Relaxed structures: HfPt2Se6

Sheets with different numbers of (001) layers were taken from layered HfPt2Se6, stacked as in the bulk. Indices refer to the conventional cell of the ordered crystal (C2/m). On the hexagonal axes of the simpler crystal in which Hf and Pt aren't told apart, (001) is of the type {0001}. Each sheet stands free in vacuum, and its atoms and in-plane lattice relaxed.

A sheet of HfPt2Se6 (C2/m), 1 layer, unstable to distortion according to a learned potential, relaxed in PBE+D3(BJ):
9
Lattice="9.4115 -0.0013 0 -0.7349 3.6473 0 0 0 16.2269" pbc="T T F"
Se 7.664 3.442 6.501
Se 1.788 2.258 6.581
Se 5.057 1.019 6.79
Pt 2.975 0.6 8.099
Hf -0.367 1.824 8.113
Pt 5.701 3.046 8.128
Se 3.62 2.627 9.437
Se 6.889 1.388 9.645
Se 1.013 0.204 9.726

A sheet of HfPt2Se6 (C2/m), 2 layers, relaxed in PBE+D3(BJ):
18
Lattice="9.4346 0.0008 0 -0.7359 3.6522 0 0 0 21.9311" pbc="T T F"
Se 7.696 3.451 6.372
Se 1.803 2.264 6.821
Se 5.168 1.041 6.887
Hf 8.838 1.781 8.06
Pt 3.096 0.624 8.239
Pt 5.86 3.081 8.198
Se 3.781 2.662 9.541
Se 0.99 0.2 9.582
Se 6.962 1.403 9.8
Se 1.575 2.218 12.131
Se 7.546 3.421 12.349
Se 4.755 0.958 12.39
Pt 2.677 0.539 13.733
Pt 5.441 2.997 13.693
Hf -0.301 1.84 13.871
Se 3.369 2.579 15.045
Se 6.734 1.357 15.11
Se 0.841 0.169 15.559
